Relaxed structures: Zr4HfSiN2

Biaxial strain was applied to Zr4HfSiN2 in the (0001) plane. Positive strain is tensile. Indices refer to the conventional cell of the ordered crystal (P-6m2). The atoms and the rest of the lattice relaxed, so that the only stress is the imposed one.

Zr4HfSiN2 (P-6m2), relaxed in r2SCAN+SOC:
{"group": "P-6m2", "cell": {"a": 3.25, "c": 14.567}, "sites": [["Hf", "1e", "2/3", "1/3", 0], ["N", "2h", "1/3", "2/3", 0.2686], ["Si", "1b", 0, 0, 0.5], ["Zr", "2g", 0, 0, 0.1795], ["Zr", "2i", "2/3", "1/3", 0.3572]]}

Zr4HfSiN2 (P-6m2), -1.2% biaxial strain in the (0001) plane, relaxed in r2SCAN:
{"group": "P-6m2", "cell": {"a": 3.211, "c": 14.689}, "sites": [["Hf", "1e", "2/3", "1/3", 0], ["N", "2h", "1/3", "2/3", 0.268], ["Si", "1b", 0, 0, 0.5], ["Zr", "2g", 0, 0, 0.1789], ["Zr", "2i", "2/3", "1/3", 0.3569]]}

Zr4HfSiN2 (P-6m2), -1.2% biaxial strain in the (0001) plane, relaxed in PBEsol:
{"group": "P-6m2", "cell": {"a": 3.177, "c": 14.624}, "sites": [["Hf", "1e", "2/3", "1/3", 0], ["N", "2h", "1/3", "2/3", 0.267], ["Si", "1b", 0, 0, 0.5], ["Zr", "2g", 0, 0, 0.179], ["Zr", "2i", "2/3", "1/3", 0.3558]]}

Zr4HfSiN2 (P-6m2), -1.2% biaxial strain in the (0001) plane, relaxed in r2SCAN+SOC:
{"group": "P-6m2", "cell": {"a": 3.211, "c": 14.684}, "sites": [["Hf", "1e", "2/3", "1/3", 0], ["N", "2h", "1/3", "2/3", 0.2678], ["Si", "1b", 0, 0, 0.5], ["Zr", "2g", 0, 0, 0.1787], ["Zr", "2i", "2/3", "1/3", 0.3568]]}

Zr4HfSiN2 (P-6m2), +1.2% biaxial strain in the (0001) plane, relaxed in r2SCAN:
{"group": "P-6m2", "cell": {"a": 3.289, "c": 14.456}, "sites": [["Hf", "1e", "2/3", "1/3", 0], ["N", "2h", "1/3", "2/3", 0.2696], ["Si", "1b", 0, 0, 0.5], ["Zr", "2g", 0, 0, 0.1805], ["Zr", "2i", "2/3", "1/3", 0.3576]]}

Zr4HfSiN2 (P-6m2), +1.2% biaxial strain in the (0001) plane, relaxed in PBEsol:
{"group": "P-6m2", "cell": {"a": 3.255, "c": 14.382}, "sites": [["Hf", "1e", "2/3", "1/3", 0], ["N", "2h", "1/3", "2/3", 0.2683], ["Si", "1b", 0, 0, 0.5], ["Zr", "2g", 0, 0, 0.1805], ["Zr", "2i", "2/3", "1/3", 0.3565]]}

Zr4HfSiN2 (P-6m2), +1.2% biaxial strain in the (0001) plane, relaxed in r2SCAN+SOC:
{"group": "P-6m2", "cell": {"a": 3.289, "c": 14.45}, "sites": [["Hf", "1e", "2/3", "1/3", 0], ["N", "2h", "1/3", "2/3", 0.2694], ["Si", "1b", 0, 0, 0.5], ["Zr", "2g", 0, 0, 0.1803], ["Zr", "2i", "2/3", "1/3", 0.3575]]}

Zr4HfSiN2 (P-6m2), +2.4% biaxial strain in the (0001) plane, relaxed in r2SCAN:
{"group": "P-6m2", "cell": {"a": 3.328, "c": 14.335}, "sites": [["Hf", "1e", "2/3", "1/3", 0], ["N", "2h", "1/3", "2/3", 0.2706], ["Si", "1b", 0, 0, 0.5], ["Zr", "2g", 0, 0, 0.1813], ["Zr", "2i", "2/3", "1/3", 0.358]]}

Zr4HfSiN2 (P-6m2), +2.4% biaxial strain in the (0001) plane, relaxed in PBEsol:
{"group": "P-6m2", "cell": {"a": 3.293, "c": 14.259}, "sites": [["Hf", "1e", "2/3", "1/3", 0], ["N", "2h", "1/3", "2/3", 0.2691], ["Si", "1b", 0, 0, 0.5], ["Zr", "2g", 0, 0, 0.1812], ["Zr", "2i", "2/3", "1/3", 0.3568]]}

Zr4HfSiN2 (P-6m2), +2.4% biaxial strain in the (0001) plane, relaxed in r2SCAN+SOC:
{"group": "P-6m2", "cell": {"a": 3.328, "c": 14.329}, "sites": [["Hf", "1e", "2/3", "1/3", 0], ["N", "2h", "1/3", "2/3", 0.2704], ["Si", "1b", 0, 0, 0.5], ["Zr", "2g", 0, 0, 0.1812], ["Zr", "2i", "2/3", "1/3", 0.3579]]}

Zr4HfSiN2 (P-6m2), +2.4% biaxial strain in the (0001) plane, other dimensions held, relaxed in r2SCAN:
{"group": "P-6m2", "cell": {"a": 3.328, "c": 14.573}, "sites": [["Hf", "1e", "2/3", "1/3", 0], ["N", "2h", "1/3", "2/3", 0.2705], ["Si", "1b", 0, 0, 0.5], ["Zr", "2g", 0, 0, 0.1822], ["Zr", "2i", "2/3", "1/3", 0.3577]]}

Zr4HfSiN2 (P-6m2), +2.4% biaxial strain in the (0001) plane, other dimensions held, relaxed in PBEsol:
{"group": "P-6m2", "cell": {"a": 3.293, "c": 14.5}, "sites": [["Hf", "1e", "2/3", "1/3", 0], ["N", "2h", "1/3", "2/3", 0.2692], ["Si", "1b", 0, 0, 0.5], ["Zr", "2g", 0, 0, 0.1823], ["Zr", "2i", "2/3", "1/3", 0.3565]]}

Zr4HfSiN2 (P-6m2), +2.4% biaxial strain in the (0001) plane, other dimensions held, relaxed in r2SCAN+SOC:
{"group": "P-6m2", "cell": {"a": 3.328, "c": 14.568}, "sites": [["Hf", "1e", "2/3", "1/3", 0], ["N", "2h", "1/3", "2/3", 0.2703], ["Si", "1b", 0, 0, 0.5], ["Zr", "2g", 0, 0, 0.182], ["Zr", "2i", "2/3", "1/3", 0.3576]]}
